Relaxed structures: HfTi2VO8

One point defect at a time was put into HfTi2VO8: O vacancy (next to 1 Hf, 1 Ti and 1 V); Ti vacancy. The perfect cell has 24 atoms. Its lattice was held, and the atoms relaxed.

HfTi2VO8 (Cmmm), spin-polarized, relaxed in PBEsol (VASP):
{"group": "Cmmm", "cell": {"a": 6.537, "b": 6.558, "c": 5.973}, "sites": [["Hf", "2a", 0, 0, 0], ["O", "4i", 0, 0.312, 0], ["O", "4j", 0, 0.3011, 0.5], ["O", "8o", 0.1988, 0, 0.268], ["Ti", "4l", 0, 0.5, 0.2559], ["V", "2d", 0, 0, 0.5]]}

A neutral O vacancy (next to 1 Hf, 1 Ti and 1 V) in HfTi2VO8 (Cmmm), 24-atom cell, spin-polarized, relaxed in PBEsol (VASP):
23
Lattice="6.5373 0 0 0 -6.5578 0 -3.2687 3.2789 -5.9733" pbc="T T T"
Hf 0.102 0 -5.739
Ti 0.058 -3.279 -4.507
O 1.957 -3.279 -4.458
Ti 3.34 0 -4.489
O -1.894 -3.279 -4.432
O -1.325 0 -4.325
O 1.377 0 -4.324
V 3.335 -3.279 -3.186
O 3.241 -1.352 -2.964
O 3.241 1.352 -2.964
O 0.049 -4.553 -2.912
O 0.049 -2.005 -2.912
V 0.009 0 -2.91
Ti -0.341 -3.279 -1.573
O 1.35 0 -1.567
Ti 3.262 0 -1.586
O 5.205 0 -1.553
O 4.379 -3.279 -1.541
O 0.054 -4.493 -0.061
O 0.054 -2.065 -0.061
Hf 0.029 0 -0.057
O 3.228 -5.284 -0.005
O 3.228 -1.274 -0.005

A neutral Ti vacancy in HfTi2VO8 (Cmmm), 24-atom cell, spin-polarized, relaxed in PBEsol (VASP):
23
Lattice="6.5373 0 0 0 -6.5578 0 -3.2687 3.2789 -5.9733" pbc="T T T"
Hf 3.269 -3.279 -5.897
Hf 0 0 -5.941
O 3.269 -1.29 -5.808
O 3.269 1.29 -5.808
Ti 3.269 0 -4.557
O -1.942 -3.279 -4.369
Ti 0 -3.279 -4.38
O 1.942 -3.279 -4.369
O -1.32 0 -4.375
O 1.32 0 -4.375
O 0 -1.775 -3.248
O 0 1.775 -3.248
O 3.269 -1.332 -2.933
V 0 0 -2.926
O 3.269 1.332 -2.933
V 3.269 -3.279 -2.783
O 2.022 -3.279 -1.638
O 4.515 -3.279 -1.638
O 1.273 0 -1.634
O 5.265 0 -1.634
Ti 3.269 0 -1.543
O 3.269 -5.326 -0.044
O 3.269 -1.232 -0.044
